Relaxed structures: CdSnSi2O7

In CdSnSi2O7, one Si atom in 6 was replaced by In or Bi. All runs used one cell of 33 atoms, in which the atoms and the lattice relaxed.

CdSnSi2O7 (C2), relaxed in PBEsol (VASP):
{"group": "C2", "cell": {"a": 6.775, "b": 8.538, "c": 4.68, "beta": 102.38}, "sites": [["Cd", "2a", 0, 0.711, 0], ["O", "2b", 0, 0.9429, 0.5], ["O", "4c", 0.1179, 0.5042, 0.2796], ["O", "4c", 0.192, 0.1616, 0.2374], ["O", "4c", 0.238, 0.3505, 0.7914], ["Si", "4c", 0.2125, 0.996, 0.4145], ["Sn", "2a", 0, 0.3215, 0]]}

In substituting for Si in CdSnSi2O7 (C2), 1 in 6, spin-polarized, relaxed in PBEsol (VASP):
33
Lattice="-5.7394 0.0485 -4.6853 -4.455 4.2762 4.5954 4.4604 4.3835 -4.6914" pbc="T T T"
In -0.02 4.296 -7.62
O -1.863 3.385 -7.296
Si -3.143 4.254 -6.758
O -2.606 5.694 -6.272
O 0.499 4.451 -5.699
O -3.867 3.339 -5.609
Sn -2.193 7.075 -4.881
Cd -2.393 1.907 -4.717
Sn 0.959 2.847 -4.578
O -4.007 6.894 -4.098
O -4.535 1.716 -3.787
O -0.862 3.075 -3.607
O -1.133 5.81 -3.606
O -5.36 4.41 -3.326
O 1.531 4.375 -3.3
Si -1.33 4.421 -2.763
O -2.896 4.129 -2.438
Si -4.422 4.412 -1.98
O -7.382 4.35 -1.365
O -0.563 4.452 -1.304
O -1.085 1.4 -1.092
O -4.561 5.813 -1.139
O -4.832 3.163 -0.971
O -1.65 7.389 -1.026
Sn -0.028 2.883 -0.081
Cd -3.4 1.806 0.124
Cd -0.299 6.144 0.196
O -1.899 3.125 0.885
O -2.503 5.712 1.12
O -6.488 4.296 1.317
Si -2.49 4.274 1.913
O -4.035 3.817 2.25
Si -5.56 4.245 2.705

Bi substituting for Si in CdSnSi2O7 (C2), 1 in 6, spin-polarized, relaxed in PBEsol (VASP):
33
Lattice="-5.7681 0.0728 -4.6631 -4.4888 4.3089 4.5656 4.4749 4.4188 -4.6828" pbc="T T T"
Bi -0.073 4.363 -7.624
O -1.926 3.343 -7.2
Si -3.189 4.311 -6.715
O -2.532 5.732 -6.304
O 0.491 4.508 -5.677
O -3.905 3.428 -5.551
Sn -2.199 7.138 -4.907
Cd -2.365 1.953 -4.789
Sn 0.978 2.879 -4.554
O -4.019 6.875 -4.1
O -4.524 1.886 -3.698
O -0.875 3.122 -3.632
O -1.161 5.861 -3.617
O 1.56 4.415 -3.31
O -5.428 4.486 -3.305
Si -1.365 4.46 -2.789
O -2.93 4.177 -2.462
Si -4.451 4.47 -1.993
O -7.478 4.389 -1.339
O -0.587 4.484 -1.339
O -4.569 5.888 -1.165
O -1.028 1.385 -1.062
O -4.857 3.241 -0.955
O -1.67 7.451 -1.029
Sn -0.049 2.943 -0.092
Cd -0.34 6.16 0.149
Cd -3.465 1.844 0.183
O -1.924 3.166 0.861
O -2.557 5.754 1.122
O -6.526 4.329 1.308
Si -2.529 4.306 1.892
O -4.07 3.812 2.219
Si -5.585 4.269 2.695
